Relaxed structures: Mn2PtGa

A uniaxial stress strained Mn2PtGa along [010]. Positive strain is tensile. Indices refer to the conventional cell of the ordered crystal (Pmmm). On the tetragonal axes of the simpler crystal in which Ga and Pt aren't told apart, [010] is of the type <001>. The atoms and the rest of the lattice relaxed, so that the only stress is the imposed one.

Mn2PtGa (Pmmm), -2% uniaxial strain along [010], spin-polarized, relaxed in PBEsol (VASP):
{"group": "Pmmm", "cell": {"a": 2.764, "b": 3.68, "c": 5.299}, "sites": [["Ga", "1a", 0, 0, 0], ["Mn", "2t", 0.5, 0.5, 0.2482], ["Pt", "1c", 0, 0, 0.5]]}

Mn2PtGa (Pmmm), -1% uniaxial strain along [010], spin-polarized, relaxed in PBEsol (VASP):
{"group": "Pmmm", "cell": {"a": 2.756, "b": 3.717, "c": 5.274}, "sites": [["Ga", "1a", 0, 0, 0], ["Mn", "2t", 0.5, 0.5, 0.2486], ["Pt", "1c", 0, 0, 0.5]]}

Mn2PtGa (Pmmm), +1% uniaxial strain along [010], spin-polarized, relaxed in PBEsol (VASP):
{"group": "Pmmm", "cell": {"a": 2.74, "b": 3.793, "c": 5.229}, "sites": [["Ga", "1a", 0, 0, 0], ["Mn", "2t", 0.5, 0.5, 0.2494], ["Pt", "1c", 0, 0, 0.5]]}

Mn2PtGa (Pmmm), +2% uniaxial strain along [010], spin-polarized, relaxed in PBEsol (VASP):
{"group": "Pmmm", "cell": {"a": 2.733, "b": 3.83, "c": 5.209}, "sites": [["Ga", "1a", 0, 0, 0], ["Mn", "2t", 0.5, 0.5, 0.2497], ["Pt", "1c", 0, 0, 0.5]]}

Mn2PtGa (Pmmm), +2% uniaxial strain along [010], other dimensions held, spin-polarized, relaxed in PBEsol (VASP):
{"group": "Pmmm", "cell": {"a": 2.748, "b": 3.83, "c": 5.25}, "sites": [["Ga", "1a", 0, 0, 0], ["Mn", "2t", 0.5, 0.5, 0.2504], ["Pt", "1c", 0, 0, 0.5]]}
